Orthorhombic Eu2Sc2Ni7Ge2 from first principles

The starting structure is that of Sc4Pt7Si2 (Pbam), with the Sc on one of its sites replaced by Eu, Pt replaced by Ni, and Si replaced by Ge.

VASP relaxed the atoms and the lattice in PBE+U, with PBE PAW potentials (Sc_sv, Ni_pv, Ge_d, Eu), a 520 eV cutoff, Gaussian smearing of 0.1 eV, U = 6 eV on Eu f and 4×2×7 k-points along the computed cell's own vectors. The spins are collinear and spin–orbit coupling is left out, so no moment has an orbital part. An atom's moment is the part within a sphere round it, so the atoms' moments needn't add up to the cell's. In a test, a search of spin orders like the one below ended with antiparallel spins for three in four known antiferromagnets, and with parallel ones for seven in eight ferromagnets.

Computing times, on virtual CPUs of a shared Intel Xeon server
Method | k-points | Work | Runs | Total CPU time
PBE+U (VASP) | 4×2×7 | 1 cell of 26 atoms, relaxed | 4 | 110 h
A total includes any relaxation, mostly from another method's geometry, and further runs for band edges, spin states, other properties or references, whose cells and meshes can differ.

The atoms moved far, or the cell changed much in shape, as it relaxed. So its bonds may not be those of the starting structure. The PBE+U formation energy is against the pure elements, each relaxed by the same method, and has no fitted corrections. In a test on known compounds, such values lay typically 0.05 eV per atom from measured enthalpies, and over 0.18 in one case of ten. It doesn't show whether the crystal is stable against other compounds.

Property | Method and value
Net spin moment of the 26-atom cell | PBE+U gives 28.24 μB
Formation energy | PBE+U gives −0.355 eV/atom
Volume | PBE+U gives 16.32 Å³ per atom

In PBE+U the state given has parallel spins, and no gap or one of under 0.1 eV. Its spins started with sizes of 1.5 μB on Ni and 7 μB on Eu. The crystal was first relaxed from a start with the spin of Eu opposed to those of the 3d metals, and two other patterns of signs were then tried at that geometry. The first state is the one given. The nearest other had antiparallel spins that cancel, and lay 10 meV per atom of Eu above it. An order that wasn't tried may lie lower. The relaxation kept the symmetry of the atoms and their starting spins. Any distortions of under 0.02 Å were then averaged out.

The crystal is orthorhombic, Pbam (No. 55), with a = 6.836 Å, b = 16.229 Å, c = 3.826 Å. These and the sites are of the conventional cell, and the computed one has 26 atoms.

Element | Site | Position | Spin moment in PBE+U (μB)
Sc | 4g | 0.1997, 0.2197, 0 | 0.01
Ni | 4g | 0.4168, 0.0884, 0 | −0.03
Ni | 4h | 0.1938, 0.1001, 1/2 | −0.06
Ni | 2d | 0, 1/2, 1/2 | −0.06
Ni | 4h | 0.4040, 0.3047, 1/2 | −0.02
Ge | 4h | 0.0351, 0.3373, 1/2 | 0.00
Eu | 4g | 0.3264, 0.4390, 0 | 6.72